Relaxed structures: Li3Cu2O4

The amount of Ni in Li3Cu2O4 was varied, by putting it in place of one Cu atom in cells of 27 and 18 atoms. In each cell the atoms and the lattice relaxed.

Li3Cu2O4 (C2/m), spin-polarized, relaxed in PBE (VASP):
{"group": "C2/m", "cell": {"a": 10.299, "b": 2.773, "c": 7.34, "beta": 112.98}, "sites": [["Cu", "4i", 0.1334, 0, 0.2464], ["Li", "2c", 0, 0, 0.5], ["Li", "4i", 0.1505, 0.5, 0.8688], ["O", "4i", 0.0395, 0.5, 0.3251], ["O", "4i", 0.2224, 0.5, 0.1608]]}

Ni substituting for Cu in Li3Cu2O4 (C2/m), 16.7% Ni, spin-polarized, relaxed in PBE (VASP):
27
Lattice="-5.1101 -4.1475 -0.242 -5.1089 4.1455 -0.2324 3.2279 -0.0071 -6.5147" pbc="T T T"
Li -3.791 -2.724 -6.087
Li -3.786 2.679 -6.017
Li -3.827 0.014 -5.87
O -5.256 1.369 -5.896
O -5.212 -1.375 -5.828
O 0.024 -0.019 -5.419
Cu -6.426 -0.007 -5.337
Cu -1.264 -1.384 -5.04
Cu -1.244 1.367 -5.014
O -2.52 -2.76 -4.668
O -2.496 2.747 -4.612
O -2.464 -0.009 -4.533
Li 1.251 -0.033 -3.583
Li -3.422 -1.399 -3.414
Li -3.191 1.391 -3.196
O -4.557 -2.809 -2.449
O -4.518 2.799 -2.39
O -4.471 -0.01 -2.309
Cu -5.725 -1.397 -1.945
Cu -5.69 1.392 -1.919
Ni -0.644 -0.001 -1.733
O -1.815 -1.374 -1.262
O -6.833 0.009 -1.313
O -1.893 1.372 -1.347
Li -3.18 -2.821 -1.098
Li -3.19 2.848 -1.021
Li -3.197 -0.028 -0.907
